BeSnGe2P4 (I-4)

BeSnGe2P4 was derived from BeCdGe2P4 (I-4) by replacing Cd by Sn.

Structure relaxed by r2SCAN in our DFT code. Relaxed separately: the hybrid HSE06 (our DFT code), the machine-learned potential MACE-MPA-0 and the hybrid HISS (our DFT code).

Computing times, on virtual CPUs of a shared AMD EPYC server
Method | k-points | One run
r2SCAN (our DFT code) | 9×9×9 | 2.1 min on 1 CPU
r2SCAN+D3(BJ) (VASP) | 9×9×9 | not given
MS0 (VASP) | 9×9×9 | not given
HSE06 (our DFT code) | 9×9×9 | 86 s on 12 CPUs
HISS (our DFT code) | 9×9×9 | 94 s on 12 CPUs
MACE-MPA-0 | n/a | under 1 s on 1 CPU
One run is the wall time to compute the 8-atom cell from scratch, at fixed geometry with those k-points, plus any analysis of its bands, orbitals and charges, which differs between methods.

A machine-learned potential finds that this structure, once disturbed, distorts and gains at least 34 meV per atom. The formation energy's elemental references include orthorhombic P. HSE06 tends to make a metal's bands too wide and its moments too large, so a GGA is often nearer to measurement. HISS tends to make a metal's bands too wide and its moments too large, so a GGA is often nearer to measurement. HISS is a doubly range-separated hybrid on PBE, with exact exchange only at middle range. The density of states is a broadened average over interpolated bands, and can be 20% or more from the value at the Fermi level itself.

Property | Method and value
Formation energy (eV/atom) | r2SCAN gives 0.027, HSE06 gives 0.052, MACE-MPA-0 gives −0.077
Volume per atom (Å³) | r2SCAN gives 20.70, HSE06 gives 20.50, MACE-MPA-0 gives 20.79, HISS gives 20.16
Bulk modulus (GPa) | MACE-MPA-0 gives 52
Density of states at E_F (states/eV per atom) | r2SCAN gives 0.47, HSE06 gives 0.39, HISS gives 0.37
Highest phonon at Γ (cm⁻¹) | r2SCAN gives 522, HSE06 gives 548, MACE-MPA-0 gives 509

It has no band gap in r2SCAN. It has none in HSE06 or HISS either.

At 0 K, r2SCAN finds no imaginary vibration at the zone centre, though HSE06 finds it unstable against strain. In r2SCAN it is unstable against its elements.

data_BeSnGe2P4
_symmetry_space_group_name_H-M 'I-4'
_symmetry_Int_Tables_number 82
_cell_length_a 5.672
_cell_length_b 5.672
_cell_length_c 10.296
_cell_angle_alpha 90
_cell_angle_beta 90
_cell_angle_gamma 90
loop_
_atom_site_label
_atom_site_fract_x
_atom_site_fract_y
_atom_site_fract_z
Be1 0 0 0
P1 0.2086 0.243 0.1135
Ge1 0 0 0.5
Ge2 0 0.5 0.25
Sn1 0.5 0 0.25